Computed properties of Cu4NiCd (P4/mmm)

Cu4NiCd was built from Pt4NiZn (P4/mmm) by replacing Zn by Cd, then replacing Pt by Cu.

How was it computed?
Structure relaxed by PBEsol in the program VASP. Also run on that structure: the hybrid HSE06 (our DFT code). Relaxed separately: the machine-learned potential MACE-MPA-0 and LDA (our DFT code).

Computing times, on virtual CPUs of a shared AMD EPYC server
Method | k-points | One run
PBEsol (VASP) | 13×13×3 | not given
LDA (our DFT code) | 13×13×3 | 16 s on 1 CPU
r2SCAN (Quantum ESPRESSO) | 13×13×3 | not given
MS-B86bl (VASP) | 13×13×3 | not given
HSE06 (our DFT code) | 11×11×3 | 34 s on 4 CPUs
MACE-MPA-0 | n/a | under 1 s on 1 CPU
One run is the wall time to compute the 6-atom cell from scratch, at fixed geometry with those k-points, plus any analysis of its bands, orbitals and charges, which differs between methods.

The cell's proportions changed by 23% as it relaxed. The properties listed below are for a state with no moment on Ni. HSE06 tends to make a metal's bands too wide and its moments too large, so a GGA is often nearer to measurement. The density of states is a broadened average over interpolated bands, and can be 20% or more from the value at the Fermi level itself.

Where are the atoms?
{"space_group": "P4/mmm (No. 123)", "abc_angstrom": [2.825, 2.825, 9.415], "angles": [90, 90, 90], "sites": [["Ni", "1a", 0, 0, 0], ["Cd", "1d", 0.5, 0.5, 0.5], ["Cu", "2g", 0, 0, 0.2973], ["Cu", "2h", 0.5, 0.5, 0.1461]]}

What is known of its stability?
At 0 K, MACE-MPA-0 finds it unstable, with imaginary vibration in a supercell of 24 atoms (down to 53i cm⁻¹). In PBEsol it is unstable against its elements.

What does the calculation predict?
Property | PBEsol | HSE06 | MACE-MPA-0 | LDA
Formation energy (eV/atom) | 0.054 | n/a | 0.051 | 0.051
Volume per atom (Å³) | 12.52 | n/a | 13.28 | 11.99
Bulk modulus (GPa) | n/a | n/a | 116 | n/a
Density of states at E_F (states/eV per atom) | 0.37 | 0.24 | n/a | 0.35

It has no band gap in PBEsol, and the states at the Fermi level are mainly Ni d and Cu d. It has none in HSE06 either.